Relaxed structures: TaSi3C2Ge2

One point defect at a time was put into TaSi3C2Ge2: C vacancy (3-fold site); Si-on-Ge antisite (2-fold site); Cu interstitial. The perfect cell has 32 atoms. Its lattice was held, and the atoms relaxed.

A neutral C vacancy (3-fold site) in TaSi3C2Ge2 (Pm), 32-atom cell, relaxed in PBE:
31
Lattice="0.5311 5.9875 5.1009 0.5311 -5.9875 5.1009 7.0589 0 -5.8222" pbc="T T T"
Si 5.295 -1.362 -2.717
Si 5.295 1.362 -2.717
Si 2.789 0 -1.63
Ta 6.102 -2.963 -0.471
Ta 6.102 2.963 -0.471
Ta 6.287 0 -0.379
C 3.87 -2.98 -0.19
C 3.87 2.98 -0.19
Si 3.135 -1.492 0.645
Si 3.135 1.492 0.645
Ge 0.691 -1.506 1.183
Ge 0.691 1.506 1.183
Si 5.818 -1.411 2.205
Si 5.818 1.411 2.205
C 3.92 -1.457 2.311
C 3.92 1.457 2.311
C 3.931 -4.529 2.484
C 3.931 4.529 2.484
Si 3.465 -2.954 3.312
Si 3.466 0 3.327
Si 3.465 2.954 3.312
Ge 1.015 -2.943 3.49
Ge 1.015 2.943 3.49
Ge 1.054 0 3.552
Ta 6.625 0 4.681
C 4.382 0 4.923
Si 3.843 -1.495 5.849
Si 3.843 1.495 5.849
Ge 1.354 -1.543 6.239
Ge 1.354 1.543 6.239
Ge 1.427 0 8.547

A neutral Si-on-Ge antisite (2-fold site) in TaSi3C2Ge2 (Pm), 32-atom cell, relaxed in PBE:
32
Lattice="0.5311 5.9875 5.1009 0.5311 -5.9875 5.1009 7.0589 0 -5.8222" pbc="T T T"
Si 5.263 -1.484 -2.8
Si 5.263 1.484 -2.8
Si 2.856 0 -1.757
Ta 6.105 -2.985 -0.393
Ta 6.085 0 -0.426
Ta 6.105 2.985 -0.393
C 3.853 -2.995 -0.184
C 3.839 0 -0.197
C 3.853 2.995 -0.184
Si 3.295 -1.495 0.7
Si 3.295 1.495 0.7
Ge 0.785 -1.472 1.12
Ge 0.785 1.472 1.12
Si 5.804 -1.503 2.292
Si 5.804 1.503 2.292
C 3.907 -4.5 2.408
C 3.914 -1.497 2.403
C 3.914 1.497 2.403
C 3.907 4.5 2.408
Si 3.455 -2.997 3.336
Si 3.453 0 3.339
Si 3.455 2.997 3.336
Ge 0.978 -3.013 3.508
Ge 0.983 0 3.5
Ge 0.978 3.013 3.508
Ta 6.644 0 4.646
C 4.395 0 4.91
Si 3.829 -1.492 5.804
Si 3.829 1.492 5.804
Ge 1.319 -1.46 6.277
Ge 1.319 1.46 6.277
Si 1.489 0 8.557

A neutral Cu interstitial in TaSi3C2Ge2 (Pm), 32-atom cell, relaxed in PBE:
33
Lattice="0.5311 5.9875 5.1009 0.5311 -5.9875 5.1009 7.0589 0 -5.8222" pbc="T T T"
Si 2.986 0 -1.829
Ta 6.041 -0.019 -0.666
Ta 6.038 -3.022 -0.476
Ta 6.033 3.019 -0.473
C 3.788 -2.999 -0.256
C 3.785 2.993 -0.255
C 3.881 -0.001 -0.241
Si 3.289 -1.501 0.636
Si 3.286 1.496 0.637
Ge 0.76 -1.534 1.094
Ge 0.755 1.517 1.096
Cu 7.015 0.004 1.732
Si 5.751 -4.436 2.144
Si 5.75 4.435 2.142
C 3.856 -4.479 2.328
Si 5.732 -1.846 2.267
C 3.884 -1.524 2.342
C 3.885 1.525 2.343
Si 5.732 1.852 2.268
C 3.855 4.478 2.329
Si 3.36 -3.002 3.284
Si 3.466 0 3.251
Si 3.359 3.002 3.286
Ge 1.006 0.029 3.37
Ge 0.944 -3.085 3.467
Ge 0.94 3.122 3.476
Ta 6.58 -0.022 4.706
C 4.348 -0.004 4.852
Si 3.762 -1.498 5.728
Si 3.764 1.492 5.727
Ge 1.259 -1.573 6.004
Ge 1.256 1.551 5.976
Ge 1.77 0.034 9.019
